Crystal record: NbRu2Ag (Fm-3m)

NbRu2Ag was derived from TiRu2Ag (Fm-3m; itself made from TiRu2Al by substitution) by replacing Ti by Nb.

VASP relaxed the cell in PBE, with PBE PAW potentials (Nb_sv, Ru_pv, Ag), a 450 eV cutoff, Gaussian smearing of 0.1 eV. A copy was also relaxed with the machine-learned potential SevenNet-l3i5.

Computing times, on virtual CPUs of a shared server
Method | k-points | One run
PBE (VASP) | 10×10×10 | 63 s on 1 CPU
SevenNet-l3i5 | n/a | 1.1 s on 1 CPU
One run is the wall time to compute the 4-atom cell from scratch, at fixed geometry with those k-points, plus any analysis of its bands, orbitals and charges, which differs between methods.

A machine-learned potential finds that this structure, once disturbed, distorts and gains at least 55 meV per atom. The density of states is a broadened average over interpolated bands, and can be 20% or more from the value at the Fermi level itself. The Fermi velocity is from interpolated bands, which at times puts it 10 to 20% too low.

The crystal is cubic (Fm-3m). Its primitive cell in extended XYZ format, in Å:
4
Lattice="0 3.152 3.152 3.152 0 3.152 3.152 3.152 0" pbc="T T T"
Nb 3.152 3.152 3.152
Ru 4.728 4.728 4.728
Ru 1.576 1.576 1.576
Ag 0 0 0

At 0 K, SevenNet-l3i5 finds no imaginary vibration in a supercell of 32 atoms. In PBE it is unstable against its elements.

Property | PBE | SevenNet-l3i5
Formation energy (eV/atom) | 0.195 | 0.101
Volume per atom (Å³) | 15.66 | 16.03
Bulk modulus (GPa) | n/a | 215
Density of states at E_F (states/eV per atom) | 1.31 | n/a
Mean Fermi velocity (10⁵ m/s) | 3.1 | n/a

It has no band gap in PBE, and the states at the Fermi level are mainly Ru d.